Monoclinic TiGeSe4 from first principles

This crystal was derived from ZrSnSe4 (P2/m; itself made from SnS2 by substitution) by replacing Zr by Ti, then replacing Sn by Ge.

Method
The geometry is from rVV10 (420 eV cutoff) under symmetry constraints.

Computing times, on virtual CPUs of a shared Intel Xeon (Granite Rapids) server
Method | k-points | One run
rVV10 | 6×10×5 | 1.9 min on 1 CPU
One run is the wall time to compute the 6-atom cell from scratch, at fixed geometry with those k-points, plus any analysis of its bands, orbitals and charges, which differs between methods.

A machine-learned potential finds that this structure, once disturbed, distorts and gains at least 7 meV per atom. The density of states is a broadened average over interpolated bands, and can be 20% or more from the value at the Fermi level itself. The geometry comes from the rVV10 functional, which tends to make lattice constants too large, by up to about 3%.

Structure
Monoclinic, P2/m (No. 10), with a = 5.962 Å, b = 3.582 Å, c = 6.597 Å, β = 90.3°
Se 2m (0.252, 0, 0.180), 2n (0.256, 1/2, 0.662)
Ti 1c (0, 0, 1/2)
Ge 1b (0, 1/2, 0)

Properties
Property | rVV10
Formation energy (eV/atom) | −0.558
Volume per atom (Å³) | 23.48
Bulk modulus (GPa) | 38
Density of states at E_F (states/eV per atom) | 0.35
Shear modulus (GPa) | 14
Highest phonon at Γ (cm⁻¹) | 262

It has no band gap in rVV10, and the states at the Fermi level are mainly Se p.

Stability
At 0 K, rVV10 finds it unstable, with imaginary vibration at the zone centre (down to 47i cm⁻¹).